Relaxed structures: HfTi3N2

Biaxial strain was applied to HfTi3N2 in the (010) plane. Positive strain is tensile. Indices refer to the conventional cell of the ordered crystal (Amm2). On the tetragonal axes of the simpler crystal in which Ti and Hf aren't told apart, (010) is of the type {110}. The atoms and the rest of the lattice relaxed, so that the only stress is the imposed one.

HfTi3N2 (Amm2), -0.5% biaxial strain in the (010) plane, relaxed in PBEsol (VASP):
{"group": "Amm2", "cell": {"a": 3.05, "b": 6.968, "c": 7.174}, "sites": [["Hf", "2b", 0.5, 0, 0.2062], ["N", "2a", 0, 0, 0.9884], ["N", "2b", 0.5, 0, 0.5082], ["Ti", "2b", 0.5, 0, 0.7951], ["Ti", "4d", 0, 0.2012, 0.5011]]}

HfTi3N2 (Amm2), +0.5% biaxial strain in the (010) plane, relaxed in PBEsol (VASP):
{"group": "Amm2", "cell": {"a": 3.08, "b": 6.932, "c": 7.246}, "sites": [["Hf", "2b", 0.5, 0, 0.2064], ["N", "2a", 0, 0, 0.9889], ["N", "2b", 0.5, 0, 0.508], ["Ti", "2b", 0.5, 0, 0.7951], ["Ti", "4d", 0, 0.2008, 0.5008]]}

HfTi3N2 (Amm2), +1% biaxial strain in the (010) plane, relaxed in PBEsol (VASP):
{"group": "Amm2", "cell": {"a": 3.096, "b": 6.913, "c": 7.282}, "sites": [["Hf", "2b", 0.5, 0, 0.2065], ["N", "2a", 0, 0, 0.9892], ["N", "2b", 0.5, 0, 0.5079], ["Ti", "2b", 0.5, 0, 0.795], ["Ti", "4d", 0, 0.2006, 0.5006]]}

HfTi3N2 (Amm2), +1% biaxial strain in the (010) plane, other dimensions held, relaxed in PBEsol (VASP):
{"group": "Amm2", "cell": {"a": 3.096, "b": 6.95, "c": 7.282}, "sites": [["Hf", "2b", 0.5, 0, 0.2063], ["N", "2a", 0, 0, 0.9892], ["N", "2b", 0.5, 0, 0.5079], ["Ti", "2b", 0.5, 0, 0.7952], ["Ti", "4d", 0, 0.2005, 0.5007]]}
